Relaxed structures: La2Au4InGa3

One point defect at a time was put into La2Au4InGa3: Au vacancy (site 3 of 3); La interstitial. The perfect cell has 30 atoms. Its lattice was held, and the atoms relaxed.

La2Au4InGa3 (P-4m2), relaxed in r2SCAN:
{"group": "P-4m2", "cell": {"a": 4.495, "c": 10.721}, "sites": [["Au", "1a", 0, 0, 0], ["Au", "1b", 0.5, 0.5, 0], ["Au", "2g", 0, 0.5, 0.3582], ["Ga", "1d", 0, 0, 0.5], ["Ga", "2g", 0, 0.5, 0.1244], ["In", "1c", 0.5, 0.5, 0.5], ["La", "2g", 0, 0.5, 0.7602]]}

La2Au4InGa3 (P-4m2), relaxed in PBEsol:
{"group": "P-4m2", "cell": {"a": 4.455, "c": 10.644}, "sites": [["Au", "1a", 0, 0, 0], ["Au", "1b", 0.5, 0.5, 0], ["Au", "2g", 0, 0.5, 0.358], ["Ga", "1d", 0, 0, 0.5], ["Ga", "2g", 0, 0.5, 0.1248], ["In", "1c", 0.5, 0.5, 0.5], ["La", "2g", 0, 0.5, 0.7599]]}

A neutral Au vacancy (site 3 of 3) in La2Au4InGa3 (P-4m2), 30-atom cell, relaxed in r2SCAN:
29
Lattice="4.495 4.495 0 -8.9899 4.495 0 0 0 10.7214" pbc="T T T"
Ga 2.247 4.495 1.337
Ga -6.762 4.49 1.35
Ga -2.228 4.5 1.35
La 0 2.247 2.549
La -4.478 2.282 2.588
La -4.512 6.708 2.588
Au -2.271 4.414 3.877
Au 2.247 4.495 3.884
Au -6.719 4.576 3.877
Ga 0.009 4.525 5.306
In -2.247 6.742 5.349
Ga -4.504 8.96 5.306
Ga -4.495 4.495 5.363
In -1.829 2.246 5.6
In 1.829 2.249 5.6
Au -4.374 2.216 6.795
Au -4.616 6.774 6.795
La -6.714 4.455 8.145
La -2.276 4.535 8.145
La 2.247 4.495 8.19
Ga 0 2.247 9.197
Ga -4.504 6.75 9.351
Ga 0.009 6.735 9.351
Au 0.005 0.034 10.672
Au 2.217 2.238 10.702
Au -2.217 2.257 10.702
Au -4.495 4.495 10.72
Au -0.005 4.46 10.672
Au -2.247 6.742 10.72

A neutral Au vacancy (site 3 of 3) in La2Au4InGa3 (P-4m2), 30-atom cell, relaxed in PBEsol:
29
Lattice="4.4549 4.4549 0 -8.9099 4.4549 0 0 0 10.6443" pbc="T T T"
Au -4.455 4.455 0.012
Au -2.227 6.682 0.01
Ga -6.709 4.457 1.346
Ga -2.201 4.453 1.346
Ga 2.227 4.455 1.327
La 0 2.227 2.556
La -4.436 2.255 2.551
La -4.474 6.655 2.551
Au -2.25 4.361 3.854
Au -6.66 4.549 3.854
Au 2.227 4.455 3.865
Ga -4.455 4.455 5.331
Ga 0.008 4.497 5.283
In -2.227 6.682 5.309
Ga -4.463 8.868 5.283
In -1.795 2.229 5.599
In 1.795 2.226 5.599
Au -4.335 2.204 6.766
Au -4.575 6.705 6.766
La -6.634 4.393 8.095
La -2.276 4.516 8.095
La 2.227 4.455 8.127
Ga 0 2.227 8.961
Ga -4.482 6.707 9.307
Ga 0.027 6.658 9.307
Au 0.002 0.088 10.575
Au -2.146 2.234 10.603
Au 2.146 2.221 10.603
Au -0.002 4.367 10.575

A neutral La interstitial in La2Au4InGa3 (P-4m2), 30-atom cell, relaxed in r2SCAN:
31
Lattice="4.495 4.495 0 -8.9899 4.495 0 0 0 10.7214" pbc="T T T"
Ga -2.202 4.318 1.099
Ga -6.841 4.376 1.102
Ga 2.124 4.383 1.583
La -0.11 6.747 2.234
La -0.028 2.025 2.27
La -4.428 6.479 2.303
Au -7.016 4.295 3.586
Au -2.478 4.267 3.552
Au 3.16 4.237 3.868
La 0.312 4.315 4.584
Ga -4.691 4.244 4.783
In -2.134 6.494 5.205
In -2.044 2.173 5.321
In -6.483 6.446 5.348
Ga -8.618 4.562 5.617
Ga 0.15 6.301 6.717
Au 0.207 2.296 6.923
Au -4.247 6.893 6.866
Au -4.507 4.244 7.268
La 2.37 4.396 8.052
La -1.842 4.376 8.261
La -7.047 4.45 8.443
Ga 0.142 6.638 9.182
Ga -4.475 6.557 9.336
Ga 0.024 2.162 9.445
Au -4.514 4.316 10.54
Au -2.147 6.572 10.521
Au -2.261 1.998 10.654
Au 0.133 4.411 10.71
Au 4.26 4.352 10.715
Au -6.689 6.761 10.715

A neutral La interstitial in La2Au4InGa3 (P-4m2), 30-atom cell, relaxed in PBEsol:
31
Lattice="4.4549 4.4549 0 -8.9099 4.4549 0 0 0 10.6443" pbc="T T T"
Au 2.256 2.271 0
Au 4.208 4.329 0.01
Ga -6.787 4.348 1.097
Ga -2.185 4.283 1.072
Ga 2.092 4.362 1.611
La -0.122 6.68 2.242
La -0.027 2.032 2.257
La -4.4 6.409 2.267
Au -2.452 4.227 3.51
Au -6.974 4.246 3.568
Au 3.203 4.205 3.847
La 0.331 4.274 4.482
Ga -4.644 4.221 4.76
In -2.117 6.423 5.168
In -2.019 2.155 5.267
In -6.426 6.405 5.299
Ga -8.514 4.512 5.637
Ga 0.161 6.187 6.636
Au -4.21 6.787 6.841
Au 0.208 2.314 6.866
Au -4.487 4.154 7.245
La 2.362 4.359 7.983
La -1.833 4.344 8.186
La -7 4.434 8.399
Ga 0.152 6.564 9.081
Ga -4.443 6.509 9.299
Ga 0.002 2.153 9.37
Au -2.112 6.523 10.442
Au -4.479 4.253 10.453
Au -2.252 1.979 10.586
Au 0.138 4.39 10.616
